Tetragonal K2TaBiO6 from first principles

K2TaBiO6 was built from K2TaNbO6 (P4mm; itself made from KNbO3 by substitution) by replacing Nb by Bi.

The geometry is from PBE (VASP, 520 eV cutoff) under symmetry constraints. Values from the machine-learned potential MACE-MPA-0 follow a separate relaxation.

Computing times, on virtual CPUs of a shared server
Method | k-points | One run
PBE (VASP) | 7×7×4 | 2.3 min on 1 CPU
r2SCAN (VASP) | 7×7×4 | 4.4 min on 1 CPU
MACE-MPA-0 | n/a | under 1 s on 1 CPU
One run is the wall time to compute the 10-atom cell from scratch, at fixed geometry with those k-points, plus any analysis of its bands, orbitals and charges, which differs between methods.

A machine-learned potential finds that this structure, once disturbed, distorts and gains at least 19 meV per atom. The density of states is a broadened average over interpolated bands, and can be 20% or more from the value at the Fermi level itself. The orbitals' densities at the program's own Fermi level add up to more than the PBE density of states. Two such values in three are over 10% too low, and some by half.

Tetragonal, P4/mmm (No. 123), with a = 4.136 Å, c = 8.310 Å
O 2f (0, 1/2, 0), 2g (0, 0, 0.237), 2e (0, 1/2, 1/2)
K 2h (1/2, 1/2, 0.245)
Bi 1b (0, 0, 1/2)
Ta 1a (0, 0, 0)

Formation energy (eV/atom): PBE gives −1.855
Volume per atom (Å³): PBE gives 14.22, MACE-MPA-0 gives 14.29
Bulk modulus (GPa): MACE-MPA-0 gives 111
Density of states at E_F (states/eV per atom): PBE gives 0.22

It has no band gap in PBE, and the states at the Fermi level are mainly O p.

At 0 K, MACE-MPA-0 finds it unstable, with imaginary vibration at the zone centre (down to 154i cm⁻¹).